Tetragonal UPt2P2 from first principles

This crystal was built from UCo2P2 (P4/nmm) by replacing Co by Pt.

PBEsol: plane-wave DFT (our DFT code), gave the structure
HSE06: hybrid DFT (our DFT code), relaxed for itself

Computing times, on virtual CPUs of a shared AMD EPYC server
Method | k-points | One run
PBEsol (our DFT code) | 9×9×4 | 1.9 min on 2 CPUs
r2SCAN (our DFT code) | 9×9×4 | 90 s on 2 CPUs
HSE06 (our DFT code) | 9×9×4 | 4 min on 16 CPUs
HISS (our DFT code) | 9×9×4 | 9.7 min on 16 CPUs
One run is the wall time to compute the 10-atom cell from scratch, at fixed geometry with those k-points, plus any analysis of its bands, orbitals and charges, which differs between methods.

A machine-learned potential finds that this structure, once disturbed, distorts and gains at least 42 meV per atom. The formation energy's elemental references include orthorhombic P. In compounds of U, Np and Pu the orbital moment opposes the spin and is usually the larger, so a spin moment doesn't compare with a measured moment. Several 5f metals to which DFT gives moments, such as δ-Pu and UAl2, really have no magnetic order. Spin-orbit coupling is strong in a 5f shell, and a method leaves it out unless its name or settings say otherwise. Spin-orbit coupling splits 5f bands by about 1 eV, so the gaps, masses and densities of states of a method without it are rough. PBEsol: Without a Hubbard U, the 5f levels lie too near the Fermi level, and PBEsol's volumes for magnetic 5f compounds are typically 4 to 5% below the measured ones. HSE06: A partly filled 5f shell can settle in one of several states, which need not be the lowest, nor the same in every cell. HSE06 tends to make a metal's bands too wide and its moments too large, so a GGA is often nearer to measurement. The density of states is a broadened average over interpolated bands, and can be 20% or more from the value at the Fermi level itself. The spins were started parallel, and another order may lie lower.

{"space_group": "P4/nmm (No. 129, origin choice 1)", "abc_angstrom": [4.268, 4.268, 9.199], "angles": [90, 90, 90], "sites": [["P", "2c", 0, 0.5, 0.369], ["P", "2a", 0, 0, 0], ["Pt", "2c", 0, 0.5, 0.117], ["Pt", "2b", 0, 0, 0.5], ["U", "2c", 0.5, 0, 0.2417]]}

Property | PBEsol | HSE06
Formation energy (eV/atom) | −0.619 | −1.006
Spin moment per atom (μB) | 0.50 | 0.47
Volume per atom (Å³) | 16.76 | 17.08
Density of states at E_F (states/eV per atom) | 1.81 | 0.38

It has no band gap in PBEsol, and the states at the Fermi level are mainly U f. It has none in HSE06 or HISS either. The hybrid HSE06 in the program VASP has no result, as it failed a test of convergence.

At 0 K, the machine-learned potential MACE-MPA-0 finds it unstable, with imaginary vibration at the zone centre (down to 45i cm⁻¹).